Cubic Ba2ZrPtO6 from first principles

The starting structure is a calculated one from the Alexandria database (agm002230546).

How was it computed?
We optimised the atoms and lattice with plane-wave r2SCAN in our DFT code, keeping the symmetry. We then ran the hybrid HSE06 (Quantum ESPRESSO) on the result.

Computing times, on virtual CPUs of a shared AMD EPYC server
Method | k-points | One run
r2SCAN (our DFT code) | 6×6×6 | 31 s on 1 CPU
r2SCAN (VASP) | 6×6×6 | not given
mBJ (VASP) | 6×6×6 | not given
TASK (VASP) | 6×6×6 | not given
HSE06 (Quantum ESPRESSO) | 3×3×3 | not given
DD-r2SCANH+SOC (our DFT code) | 3×3×3 | 3 min on 2 CPUs
HSE06+BSE (VASP) | 6×6×6 | not given
One run is the wall time to compute the 10-atom cell from scratch, at fixed geometry with those k-points, plus any analysis of its bands, orbitals and charges, which differs between methods. One run of DD-r2SCANH+SOC (our DFT code) leaves out the run for its permittivity. The time of a method with +BSE in its name includes its semilocal bands and screening, but not the run whose gap it borrows.

The HSE06 k-mesh misses a band edge, which was reached by a step of 0.13 eV along the r2SCAN bands. Spin-orbit coupling is left out of the properties listed below, though the crystal holds Pt. For the thermal conductivity, force constants were fitted to randomly displaced supercells, with k-meshes of their own, for the phonons' Boltzmann equation with three-phonon, four-phonon and isotope scattering. The crystal is perfect, ordered and at its 0 K volume, and conduction and scattering by electrons are left out. With r2SCAN or PBEsol, half of about 90 measured crystals came within a fifth and nine in ten within a factor of 2, not counting the softest and most anharmonic, for which no value is given. Heat that tunnels between modes is added, by Wigner's formula. A learned potential lacks long-range dipole forces, and is typically 10 to 25% from DFT.

Where are the atoms?
data_Ba2ZrPtO6
_symmetry_space_group_name_H-M 'Fm-3m'
_symmetry_Int_Tables_number 225
_cell_length_a 8.211
_cell_length_b 8.211
_cell_length_c 8.211
_cell_angle_alpha 90
_cell_angle_beta 90
_cell_angle_gamma 90
loop_
_atom_site_label
_atom_site_fract_x
_atom_site_fract_y
_atom_site_fract_z
O1 0 0 0.2464
Zr1 0 0 0.5
Ba1 0.25 0.25 0.25
Pt1 0 0 0

What does the calculation predict?
Method | Band gap (eV) | Formation energy (eV/atom) | Volume per atom (Å³) | Mean lattice thermal conductivity at 300 K (W/(m K))
r2SCAN | 2.01 | −2.688 | 13.84 | 9.04
HSE06 | 3.30 | n/a | n/a | n/a

In r2SCAN the gap is direct; the valence edge is mainly O p and Pt d. The machine-learned potential PET-OMat-S disagrees on the mean lattice thermal conductivity at 300 K, giving 6.39 W/(m K). Excitons were added by the Bethe-Salpeter equation (HSE06+BSE, in VASP), on r2SCAN bands moved rigidly to the gap of HSE06. In tests, such excitons' binding energies lay 10 to 90% above those of published calculations. The ions are held still. In a polar crystal their screening weakens the real binding, at times severalfold if it is well under 1 eV. In HSE06+BSE, the lowest direct exciton's binding energy is 0.82 eV. The binding energy counts from the smallest direct gap, and that exciton is dark or weak.

What is known of its stability?
At 0 K, r2SCAN finds no imaginary vibration at the zone centre.